Relaxed structures: Ga2Te5

In Ga2Te5, a fraction x of the Te atoms was replaced by S. Every composition used one cell of 7 atoms with 5 of these sites, and the atoms and the lattice relaxed.

Ga2Te5 (C2/m), relaxed in rev-vdW-DF2 (VASP):
{"group": "C2/m", "cell": {"a": 13.183, "b": 4.22, "c": 9.8, "beta": 125.55}, "sites": [["Ga", "4i", 0.121, 0.5, 0.4059], ["Te", "2a", 0, 0, 0], ["Te", "4i", 0.0975, 0.5, 0.8804], ["Te", "4i", 0.182, 0, 0.6145]]}

Ga2Te5 (C2/m), relaxed in LDA (GPAW):
{"group": "C2/m", "cell": {"a": 12.78, "b": 4.148, "c": 9.471, "beta": 125.25}, "sites": [["Ga", "4i", 0.1206, 0.5, 0.4057], ["Te", "2a", 0, 0, 0], ["Te", "4i", 0.1012, 0.5, 0.8825], ["Te", "4i", 0.1807, 0, 0.6165]]}

Ga2Te5 (C2/m), relaxed in BEEF-vdW (VASP):
{"group": "C2/m", "cell": {"a": 13.883, "b": 4.255, "c": 10.348, "beta": 126.62}, "sites": [["Ga", "4i", 0.124, 0.5, 0.4031], ["Te", "2a", 0, 0, 0], ["Te", "4i", 0.0865, 0.5, 0.8779], ["Te", "4i", 0.1815, 0, 0.6033]]}

Ga2Te4S (C2/m), unstable to distortion according to a learned potential, relaxed in rev-vdW-DF2 (VASP):
{"group": "C2/m", "cell": {"a": 13.095, "b": 4.052, "c": 9.47, "beta": 125.07}, "sites": [["Ga", "4i", 0.1189, 0.5, 0.3934], ["S", "2a", 0, 0, 0], ["Te", "4i", 0.0949, 0.5, 0.9044], ["Te", "4i", 0.1766, 0, 0.6142]]}

Ga2Te4S (C2/m), unstable to distortion according to a learned potential, relaxed in LDA (SIESTA):
{"group": "C2/m", "cell": {"a": 12.801, "b": 4.013, "c": 9.24, "beta": 124.75}, "sites": [["Ga", "4i", 0.1186, 0.5, 0.3942], ["S", "2a", 0, 0, 0], ["Te", "4i", 0.0986, 0.5, 0.905], ["Te", "4i", 0.1764, 0, 0.6177]]}

Ga2Te2S3 (C2/m), unstable to distortion according to a learned potential, relaxed in rev-vdW-DF2 (VASP):
{"group": "C2/m", "cell": {"a": 13.073, "b": 3.783, "c": 8.889, "beta": 125.3}, "sites": [["Ga", "4i", 0.1311, 0.5, 0.4179], ["S", "2a", 0, 0, 0], ["S", "4i", 0.1999, 0, 0.6145], ["Te", "4i", 0.0908, 0.5, 0.882]]}

Ga2Te2S3 (C2/m), unstable to distortion according to a learned potential, relaxed in LDA (GPAW):
{"group": "C2/m", "cell": {"a": 12.629, "b": 3.733, "c": 8.658, "beta": 125.12}, "sites": [["Ga", "4i", 0.1285, 0.5, 0.4142], ["S", "2a", 0, 0, 0], ["S", "4i", 0.1965, 0, 0.6148], ["Te", "4i", 0.0966, 0.5, 0.8892]]}

Ga2Te2S3 (C2/m), unstable to distortion according to a learned potential, relaxed in BEEF-vdW (VASP):
{"group": "C2/m", "cell": {"a": 13.724, "b": 3.816, "c": 9.719, "beta": 126.86}, "sites": [["Ga", "4i", 0.1331, 0.5, 0.4083], ["S", "2a", 0, 0, 0], ["S", "4i", 0.1918, 0, 0.5901], ["Te", "4i", 0.0802, 0.5, 0.8846]]}

Ga2TeS4 (C2/m), relaxed in rev-vdW-DF2 (VASP):
{"group": "C2/m", "cell": {"a": 11.821, "b": 3.749, "c": 9.039, "beta": 125.33}, "sites": [["Ga", "4i", 0.1189, 0.5, 0.4018], ["S", "4i", 0.0861, 0.5, 0.8688], ["S", "4i", 0.1775, 0, 0.5918], ["Te", "2a", 0, 0, 0]]}

Ga2TeS4 (C2/m), relaxed in LDA (SIESTA):
{"group": "C2/m", "cell": {"a": 11.45, "b": 3.728, "c": 8.699, "beta": 124.78}, "sites": [["Ga", "4i", 0.1177, 0.5, 0.4045], ["S", "4i", 0.0938, 0.5, 0.8702], ["S", "4i", 0.1786, 0, 0.6], ["Te", "2a", 0, 0, 0]]}

Ga2S5 (C2/m), unstable to distortion according to a learned potential, relaxed in rev-vdW-DF2 (VASP):
{"group": "C2/m", "cell": {"a": 11.863, "b": 3.575, "c": 8.579, "beta": 125.43}, "sites": [["Ga", "4i", 0.1178, 0.5, 0.3921], ["S", "2a", 0, 0, 0], ["S", "4i", 0.0844, 0.5, 0.8945], ["S", "4i", 0.1782, 0, 0.6005]]}

Ga2S5 (C2/m), unstable to distortion according to a learned potential, relaxed in LDA (GPAW):
{"group": "C2/m", "cell": {"a": 11.547, "b": 3.529, "c": 8.331, "beta": 125.04}, "sites": [["Ga", "4i", 0.1166, 0.5, 0.3904], ["S", "2a", 0, 0, 0], ["S", "4i", 0.0899, 0.5, 0.9009], ["S", "4i", 0.1768, 0, 0.6041]]}
